Crystal record: PtNi2Si3 (P4/mmm)

PtNi2Si3 was modelled from PtNi2Al3 (P4/mmm) by replacing Al by Si.

Method
We optimised the atoms and lattice with plane-wave r2SCAN in our DFT code, keeping the symmetry. For comparison we relaxed it with the hybrid HSE06 (our DFT code) and PBEsol (our DFT code).

Computing times, on virtual CPUs of a shared AMD EPYC server
Method | k-points | One run
r2SCAN (our DFT code) | 12×12×4 | 36 s on 1 CPU
PBEsol (our DFT code) | 12×12×4 | 25 s on 1 CPU
r2SCAN+rVV10 (our DFT code) | 12×12×4 | 25 s on 1 CPU
HSE06 (our DFT code) | 10×10×3 | 56 s on 2 CPUs
RPA@r2SCAN (VASP) | n/a | not given
PBEsol+DMFT (w2dynamics) | 18×18×6 | not given
One run is the wall time to compute the 6-atom cell from scratch, at fixed geometry with those k-points, plus any analysis of its bands, orbitals and charges, which differs between methods. The RPA's time for a cell covers about twenty starts of its program, on the primitive cell and several k-meshes, which count as one run. DMFT's k-points and times are for primitive cells, which can have fewer atoms, and one run covers its bands and all the iterations of its loop.

A machine-learned potential finds that this structure, once disturbed, distorts and gains at least 191 meV per atom. The properties listed below are for a state with no moment on Ni. HSE06 tends to make a metal's bands too wide and its moments too large, so a GGA is often nearer to measurement. The density of states is a broadened average over interpolated bands, and can be 20% or more from the value at the Fermi level itself.

Structure
The crystal is tetragonal (P4/mmm). Its primitive cell in POSCAR format:
PtNi2Si3
1.0
2.8354 0 0
0 2.8354 0
0 0 9.0003
Si Ni Pt
3 2 1
Direct
0.5 0.5 0.5
0.5 0.5 0.1925
0.5 0.5 0.8075
0 0 0.3516
0 0 0.6484
0 0 0

Properties
Property | r2SCAN | HSE06 | PBEsol
Formation energy (eV/atom) | −0.187 | −0.273 | −0.333
Volume per atom (Å³) | 12.06 | 12.03 | 12.06
Bulk modulus (GPa) | n/a | 191 | 195
Density of states at E_F (states/eV per atom) | 0.22 | 0.20 | 0.26
Highest phonon at Γ (cm⁻¹) | 346 | 348 | 343

It has no band gap in r2SCAN, and the states at the Fermi level are mainly Si p, Ni d and Si s. It has none in HSE06 either. Dynamical mean-field theory (PBEsol+DMFT in w2dynamics; U = 8.5 eV and J = 0.93 eV on Ni d) describes the paramagnet at 600 K. Such results depend on U and J. The paramagnet is a Fermi liquid. It has a mass enhancement of 1.1 and no large unscreened d moment.

Stability
At 0 K, r2SCAN finds no imaginary vibration at the zone centre, though the machine-learned potential PET-OMat-S finds it unstable against strain. The RPA's numerical error is about 5 meV per atom in a crystal with a clear gap and 15 in one without, or at times three times that, so it doesn't resolve smaller differences. Its formation energies count from magnetic elements whose own energies can be 0.1 to 0.2 eV per atom off. In RPA@r2SCAN (VASP), at the r2SCAN geometry, this crystal's formation energy from the elements is −0.116 eV/atom.